Relaxed structures: InGa2P3

In InGa2P3, every P atom was replaced by N, As or Sb. Each began in the structure of InGa2P3, and the atoms and the lattice relaxed within its symmetry.

InGa2As3 (P3m1), held on the lattice of InGa2P3, relaxed in PBEsol (Quantum ESPRESSO):
{"group": "P3m1", "cell": {"a": 3.944, "c": 9.704}, "sites": [["As", "1a", 0, 0, 0.2639], ["As", "1b", "1/3", "2/3", 0.9008], ["As", "1c", "2/3", "1/3", 0.5834], ["Ga", "1b", "1/3", "2/3", 0.6586], ["Ga", "1c", "2/3", "1/3", 0.3395], ["In", "1a", 0, 0, 0.0039]]}
